Computed properties of RhCoNiAl3 (Immm)

The starting structure is that of NiAl (Pm-3m), with 1/3 of the Ni replaced by Co and 1/3 of the Ni replaced by Rh in one ordered arrangement.

Method
Structure relaxed by PBEsol in the program GPAW. Also run on that structure: r2SCAN (VASP) and LDA (VASP). Relaxed separately: the machine-learned potential PET-OMat-S.

Computing times, on virtual CPUs of a shared Intel Xeon server
Method | k-points | One run
PBEsol (GPAW) | 8×8×8 | 17 min on 8 CPUs
LDA (VASP) | 8×8×8 | not given
r2SCAN (VASP) | 8×8×8 | not given
PET-OMat-S | n/a | under 1 s on 1 CPU
One run is the wall time to compute the 12-atom cell from scratch, at fixed geometry with those k-points, plus any analysis of its bands, orbitals and charges, which differs between methods.

The density of states is a broadened average over interpolated bands, and can be 20% or more from the value at the Fermi level itself. The spins were started parallel, and another order may lie lower.

Structure
The crystal is orthorhombic (Immm). Its primitive cell in POSCAR format:
RhCoNiAl3
1.0
-4.1038 0 0
0 5.8014 0
2.0519 -2.9007 -6.1617
Al Co Ni Rh
6 2 2 2
Direct
0.1618 0.9161 0.3235
0.1618 0.4074 0.3235
0.5 0.2425 0
0.8382 0.0839 0.6765
0.5 0.7575 0
0.8382 0.5926 0.6765
0 0.5 0
0 0 0
0.3304 0.8304 0.6608
0.6696 0.1696 0.3392
0.333 0.333 0.666
0.667 0.667 0.334

Properties
Property | Method and value
Formation energy (eV/atom) | PBEsol gives −0.741, PET-OMat-S gives −0.744
Spin moment per atom (μB) | PBEsol gives 0.09, r2SCAN gives 0.21, LDA gives 0.00
Volume per atom (Å³) | PBEsol gives 12.22, PET-OMat-S gives 12.48
Bulk modulus (GPa) | PET-OMat-S gives 170
Density of states within 0.4 eV of E_F (states/eV per atom) | PBEsol gives 0.52, r2SCAN gives 0.33, LDA gives 0.55

It has no band gap in PBEsol, and the states at the Fermi level are mainly Co d, Ni d and Rh d.

Stability
At 0 K, PET-OMat-S finds no imaginary vibration in a supercell of 48 atoms.